Relaxed structures: PtTe2

In a sheet of PtTe2, one Pt atom in 12 was replaced by Ti or Sn. All runs used one cell of 36 atoms, in which the atoms and the in-plane lattice relaxed.

A sheet of PtTe2, relaxed in HSE06:
36
Lattice="11.9031 -6.8723 0 0 13.7445 0 0 0 15.8279" pbc="T T F"
Te 7.935 -4.582 6.53
Te 1.984 -1.145 6.53
Te 5.952 -1.145 6.53
Te 9.919 -1.145 6.53
Te 0 2.291 6.53
Te 3.968 2.291 6.53
Te 7.935 2.291 6.53
Te 1.984 5.727 6.53
Te 5.952 5.727 6.53
Te 9.919 5.727 6.53
Te 0 9.163 6.53
Te 3.968 9.163 6.53
Pt 9.919 -5.727 7.912
Pt 3.968 -2.291 7.912
Pt 7.935 -2.291 7.912
Pt 1.984 1.145 7.912
Pt 5.952 1.145 7.912
Pt 9.919 1.145 7.912
Pt 0 4.582 7.912
Pt 3.968 4.582 7.912
Pt 7.935 4.582 7.912
Pt 1.984 8.018 7.912
Pt 5.952 8.018 7.912
Pt 0 11.454 7.912
Te 5.952 -3.436 9.295
Te 9.919 -3.436 9.295
Te 0 0 9.295
Te 3.968 0 9.295
Te 7.935 0 9.295
Te 1.984 3.436 9.295
Te 5.952 3.436 9.295
Te 9.919 3.436 9.295
Te 0 6.872 9.295
Te 3.968 6.872 9.295
Te 7.935 6.872 9.295
Te 1.984 10.308 9.295

A sheet of PtTe2, relaxed in PBEsol:
36
Lattice="11.9065 -6.8742 0 0 13.7484 0 0 0 15.8279" pbc="T T F"
Te 7.938 -4.583 6.535
Te 1.984 -1.146 6.535
Te 5.953 -1.146 6.535
Te 9.922 -1.146 6.535
Te 0 2.291 6.535
Te 3.969 2.291 6.535
Te 7.938 2.291 6.535
Te 1.984 5.729 6.535
Te 5.953 5.729 6.535
Te 9.922 5.729 6.535
Te 0 9.166 6.535
Te 3.969 9.166 6.535
Pt 9.922 -5.729 7.912
Pt 3.969 -2.291 7.912
Pt 7.938 -2.291 7.912
Pt 1.984 1.146 7.912
Pt 5.953 1.146 7.912
Pt 9.922 1.146 7.912
Pt 0 4.583 7.912
Pt 3.969 4.583 7.912
Pt 7.938 4.583 7.912
Pt 1.984 8.02 7.912
Pt 5.953 8.02 7.912
Pt 0 11.457 7.912
Te 5.953 -3.437 9.289
Te 9.922 -3.437 9.289
Te 0 0 9.289
Te 3.969 0 9.289
Te 7.938 0 9.289
Te 1.984 3.437 9.289
Te 5.953 3.437 9.289
Te 9.922 3.437 9.289
Te 0 6.874 9.289
Te 3.969 6.874 9.289
Te 7.938 6.874 9.289
Te 1.984 10.311 9.289

Ti substituting for Pt in a sheet of PtTe2, 1 in 12, relaxed in HSE06:
36
Lattice="11.8491 -6.8253 0 -0.0086 13.6357 0 0 0 15.8279" pbc="T T F"
Te 1.963 12.354 6.196
Te 11.834 -4.553 6.445
Te 7.949 -4.542 6.54
Te 5.938 -1.107 6.513
Te 9.875 -1.111 6.51
Te 3.925 2.217 6.52
Te 7.878 2.289 6.539
Te 1.979 5.668 6.499
Te 5.92 5.686 6.528
Te 9.864 5.704 6.526
Te 0.004 9.15 6.504
Te 3.959 9.126 6.492
Pt 7.908 -2.253 7.914
Pt 3.93 -2.226 7.866
Ti 1.863 0.769 7.9
Pt 5.926 1.139 7.945
Pt 9.891 1.17 7.905
Pt 0.004 4.536 7.88
Pt 3.931 4.514 7.9
Pt 7.894 4.564 7.933
Pt 1.979 7.966 7.868
Pt 5.92 7.981 7.905
Pt 0.027 11.426 7.891
Pt 9.894 -5.68 7.95
Te 5.886 -3.352 9.273
Te 9.888 -3.389 9.306
Te 7.93 0.023 9.315
Te 1.953 3.327 9.262
Te 5.91 3.42 9.313
Te 9.918 3.458 9.29
Te 0.021 6.822 9.273
Te 3.935 6.819 9.275
Te 7.886 6.849 9.322
Te 1.98 10.244 9.273
Te 4.011 -0.02 9.441
Te 11.734 6.755 9.553

Ti substituting for Pt in a sheet of PtTe2, 1 in 12, relaxed in PBEsol (doubtful):
36
Lattice="11.8029 -6.8108 0 -0.0085 13.6069 0 0 0 15.8279" pbc="T T F"
Te 1.941 12.306 6.172
Te 0.001 2.283 6.412
Te 7.949 -4.536 6.546
Te 5.915 -1.089 6.511
Te 9.838 -1.093 6.497
Te 7.849 2.294 6.546
Te 1.983 5.661 6.491
Te 5.895 5.666 6.539
Te 9.834 5.697 6.529
Te 0.013 9.148 6.507
Te 3.957 9.115 6.486
Te 3.859 2.167 6.559
Pt 3.905 -2.202 7.855
Pt 7.883 -2.245 7.906
Ti 1.739 0.709 7.904
Pt 9.86 1.176 7.905
Pt 0.008 4.533 7.859
Pt 3.903 4.484 7.904
Pt 7.869 4.561 7.946
Pt 1.984 7.955 7.861
Pt 5.912 7.969 7.905
Pt 0.041 11.423 7.902
Pt 9.903 -5.667 7.955
Pt 5.896 1.139 7.955
Te 1.921 3.28 9.247
Te 9.868 -3.372 9.301
Te 5.862 -3.332 9.264
Te 7.909 0.023 9.316
Te 5.884 3.415 9.32
Te 9.888 3.453 9.299
Te 0.032 6.806 9.264
Te 3.928 6.8 9.269
Te 7.882 6.848 9.324
Te 1.985 10.226 9.278
Te 3.958 0.005 9.409
Te 11.665 6.701 9.628

Ti substituting for Pt in a sheet of PtTe2, 1 in 12, relaxed in r2SCAN:
36
Lattice="11.8908 -6.843 0 -0.0021 13.6824 0 0 0 15.8279" pbc="T T F"
Te 1.976 12.388 6.177
Te 11.887 -4.579 6.456
Te 7.963 -4.548 6.523
Te 5.956 -1.106 6.501
Te 9.911 -1.116 6.5
Te 3.954 2.241 6.488
Te 7.905 2.299 6.522
Te 1.985 5.687 6.488
Te 5.943 5.716 6.508
Te 9.901 5.732 6.506
Te 0.001 9.171 6.486
Te 3.971 9.162 6.481
Pt 9.915 -5.692 7.948
Pt 7.933 -2.256 7.918
Pt 3.94 -2.226 7.872
Ti 1.93 0.753 7.897
Pt 5.951 1.149 7.946
Pt 9.923 1.177 7.906
Pt 0.008 4.547 7.888
Pt 3.952 4.537 7.897
Pt 7.924 4.585 7.926
Pt 1.985 7.994 7.871
Pt 5.94 8.015 7.905
Pt 0.028 11.461 7.883
Te 5.905 -3.362 9.292
Te 9.921 -3.398 9.322
Te 7.957 0.029 9.334
Te 1.973 3.34 9.278
Te 5.936 3.439 9.326
Te 9.953 3.475 9.3
Te 0.02 6.847 9.291
Te 3.95 6.846 9.293
Te 7.908 6.874 9.336
Te 1.986 10.282 9.289
Te 4.043 -0.025 9.48
Te 11.79 6.794 9.533

Sn substituting for Pt in a sheet of PtTe2, 1 in 12, relaxed in HSE06:
36
Lattice="11.9225 -6.8835 0 0 13.767 0 0 0 15.8279" pbc="T T F"
Te 11.759 -4.494 6.408
Te 4.138 2.389 6.408
Te 1.987 12.431 6.408
Te 5.964 -1.149 6.532
Te 9.934 -1.143 6.529
Te 7.952 2.294 6.529
Te 11.92 2.292 6.529
Te 1.987 5.74 6.532
Te 5.962 5.74 6.529
Te 9.933 5.735 6.532
Te 3.977 9.175 6.529
Te 7.944 9.177 6.529
Pt 7.948 -2.294 7.912
Pt 11.914 -2.279 7.912
Sn 1.987 1.147 7.912
Pt 5.979 1.147 7.912
Pt 9.935 1.147 7.912
Pt 3.983 4.604 7.912
Pt 7.948 4.589 7.912
Pt 11.914 4.574 7.912
Pt 1.987 8.031 7.912
Pt 5.961 8.031 7.912
Pt 9.918 8.031 7.912
Pt 3.983 11.457 7.912
Te 9.933 -3.44 9.293
Te 7.952 0.001 9.295
Te 11.92 0.003 9.295
Te 5.964 3.443 9.293
Te 9.934 3.438 9.295
Te 3.977 6.886 9.295
Te 7.944 6.884 9.295
Te 1.987 10.322 9.293
Te 5.962 10.321 9.295
Te 4.138 -0.094 9.416
Te 1.987 3.631 9.416
Te 11.759 6.789 9.416

Sn substituting for Pt in a sheet of PtTe2, 1 in 12, relaxed in PBEsol:
36
Lattice="11.9159 -6.8796 0 0 13.7593 0 0 0 15.8279" pbc="T T F"
Te 11.745 -4.487 6.409
Te 4.143 2.392 6.409
Te 1.986 12.415 6.409
Te 5.961 -1.148 6.535
Te 9.929 -1.144 6.531
Te 7.947 2.292 6.531
Te 11.914 2.291 6.531
Te 1.986 5.737 6.535
Te 5.959 5.736 6.531
Te 9.927 5.731 6.535
Te 3.974 9.171 6.531
Te 7.941 9.172 6.531
Pt 7.944 -2.293 7.912
Pt 11.908 -2.28 7.912
Sn 1.986 1.147 7.912
Pt 5.973 1.147 7.912
Pt 9.93 1.147 7.912
Pt 3.979 4.599 7.912
Pt 7.944 4.586 7.912
Pt 11.908 4.573 7.912
Pt 1.986 8.026 7.912
Pt 5.958 8.026 7.912
Pt 9.915 8.026 7.912
Pt 3.979 11.453 7.912
Te 9.927 -3.438 9.29
Te 7.947 0.001 9.293
Te 11.914 0.002 9.293
Te 5.961 3.442 9.29
Te 9.929 3.437 9.293
Te 3.974 6.882 9.293
Te 7.941 6.881 9.293
Te 1.986 10.316 9.29
Te 5.959 10.316 9.293
Te 4.143 -0.099 9.416
Te 1.986 3.638 9.416
Te 11.745 6.781 9.416

Sn substituting for Pt in a sheet of PtTe2, 1 in 12, relaxed in r2SCAN:
36
Lattice="11.9666 -6.9089 0 0 13.8178 0 0 0 15.8279" pbc="T T F"
Te 11.804 -4.512 6.394
Te 4.151 2.397 6.394
Te 1.994 12.479 6.394
Te 5.987 -1.153 6.516
Te 9.971 -1.146 6.513
Te 7.983 2.302 6.513
Te 11.963 2.299 6.513
Te 1.994 5.761 6.516
Te 5.985 5.763 6.513
Te 9.969 5.755 6.516
Te 3.993 9.208 6.513
Te 7.972 9.211 6.513
Pt 7.978 -2.303 7.912
Pt 11.957 -2.287 7.912
Sn 1.994 1.151 7.912
Pt 6.002 1.151 7.912
Pt 9.972 1.151 7.912
Pt 3.998 4.622 7.912
Pt 7.978 4.606 7.912
Pt 11.957 4.59 7.912
Pt 1.994 8.06 7.912
Pt 5.983 8.06 7.912
Pt 9.954 8.06 7.912
Pt 3.998 11.499 7.912
Te 9.969 -3.452 9.309
Te 7.983 0.001 9.311
Te 11.963 0.004 9.311
Te 9.971 3.449 9.311
Te 5.987 3.456 9.309
Te 3.993 6.913 9.311
Te 7.972 6.91 9.311
Te 1.994 10.359 9.309
Te 5.985 10.358 9.311
Te 4.151 -0.094 9.43
Te 1.994 3.642 9.43
Te 11.804 6.815 9.43
